Crystal record: Hg2ZnSb2 (P3m1)

Hg2ZnSb2 was derived from Mg2ZnSb2 (P3m1) by replacing Mg by Hg.

Structure relaxed by PBEsol in the program VASP. Relaxed separately: the hybrid HSE06 (VASP), the machine-learned potential PET-MAD-S 1.6 and r2SCAN (GPAW).

Computing times, on virtual CPUs of a shared Intel Xeon server
Method | k-points | One run
PBEsol (VASP) | 9×9×5 | not given
r2SCAN (GPAW) | 9×9×5 | 2.6 min on 8 CPUs
HSE06 (VASP) | 8×8×4 | not given
PET-MAD-S 1.6 | n/a | under 1 s on 1 CPU
One run is the wall time to compute the 5-atom cell from scratch, at fixed geometry with those k-points, plus any analysis of its bands, orbitals and charges, which differs between methods. HSE06 (VASP) takes its exact exchange from every second k-point along each axis.

HSE06 tends to make a metal's bands too wide and its moments too large, so a GGA is often nearer to measurement. The density of states is a broadened average over interpolated bands, and can be 20% or more from the value at the Fermi level itself.

Property | Method and value
Formation energy (eV/atom) | PBEsol gives 0.092, HSE06 gives 0.086, PET-MAD-S 1.6 gives 0.140
Volume per atom (Å³) | PBEsol gives 25.09, HSE06 gives 26.12, PET-MAD-S 1.6 gives 26.26, r2SCAN gives 26.22
Bulk modulus (GPa) | PBEsol gives 54
Density of states at E_F (states/eV per atom) | PBEsol gives 0.39, HSE06 gives 0.31, r2SCAN gives 0.38
Shear modulus (GPa) | PBEsol gives 11
Debye temperature from elasticity (K) | PBEsol gives 126
Highest phonon at Γ (cm⁻¹) | PBEsol gives 128, PET-MAD-S 1.6 gives 136, r2SCAN gives 129

It has no band gap in PBEsol. It has none in HSE06 either. SCAN+rVV10 in the program VASP has no result, as its relaxation didn't settle in 14 steps.

At 0 K, PBEsol finds no imaginary vibration at the zone centre, though r2SCAN finds a vibration that is very soft or unstable. In PBEsol it is unstable against its elements.

The crystal is trigonal (P3m1). Its primitive cell in POSCAR format:
Hg2ZnSb2
1.0
4.3302 0 0
-2.1651 3.7501 0
0 0 7.7268
Hg Zn Sb
2 1 2
Direct
0 0 0.9726
0.3333 0.6667 0.3801
0.6667 0.3333 0.7678
0 0 0.6052
0.6667 0.3333 0.1577